Monoclinic Cd2Sn2As2BiSb from first principles

Cd2Sn2As2BiSb was derived from CdSnAsSb (I212121) by replacing 50% of the Sb by Bi in an ordered pattern.

The DFT code relaxed the cell in r2SCAN, with the DFT code's soft PAW datasets, plane waves to 500 eV, Gaussian smearing of 0.02 eV. A copy was also relaxed with PBEsol and the machine-learned potential PET-MAD-S 1.6.

Computing times, on virtual CPUs of a shared Intel Xeon server
Method | k-points | One run
r2SCAN | 6×6×6 | 3.3 min on 2 CPUs
PBEsol | 6×6×6 | 3.7 min on 1 CPU
r2SCAN+SOC | 6×6×6 | 2.1 min on 6 CPUs
HSE06 | 3×3×3 | 92 s on 2 CPUs
CAM-B3LYP | 3×3×3 | 2.1 min on 2 CPUs
PET-MAD-S 1.6 | n/a | under 1 s on 1 CPU
One run is the wall time to compute the 8-atom cell from scratch, at fixed geometry with those k-points, plus any analysis of its bands, orbitals and charges, which differs between methods. Semilocal runs correct the energies, forces and stresses of HSE06 and CAM-B3LYP for a coarse k-mesh, and a single run's time leaves them out.

Spin-orbit coupling is left out of the properties listed below, though the crystal holds Bi and Sb.

Property | Method and value
Band gap (eV) | r2SCAN gives 0.04, PBEsol gives 0.00
Formation energy (eV/atom) | r2SCAN gives −0.086, PBEsol gives 0.008, PET-MAD-S 1.6 gives −0.085
Volume per atom (Å³) | r2SCAN gives 32.19, PBEsol gives 31.57, PET-MAD-S 1.6 gives 32.12
Bulk modulus (GPa) | PBEsol gives 43, PET-MAD-S 1.6 gives 45

The r2SCAN gap is so narrow that the bands may be crossed or inverted. CAM-B3LYP typically makes a semiconductor's gap 2.5 eV too wide. The hybrid CAM-B3LYP in a DFT program disagrees on the band gap, giving 1.81 eV.

At 0 K, r2SCAN finds no imaginary vibration at the zone centre.

The crystal is monoclinic (C2). Its primitive cell in POSCAR format:
Cd2Sn2As2BiSb
1.0
-3.151 3.2264 6.3296
3.151 -3.2292 6.331
3.151 3.2292 -6.331
As Cd Sn Bi Sb
2 2 2 1 1
Direct
0.4894 0.2431 0.7269
0.0106 0.7374 0.7536
0.8749 0.1079 0.7705
0.6251 0.3956 0.233
0.3726 0.6181 0.751
0.1274 0.8783 0.2454
0.75 0.0254 0.2754
0.25 0.4942 0.2442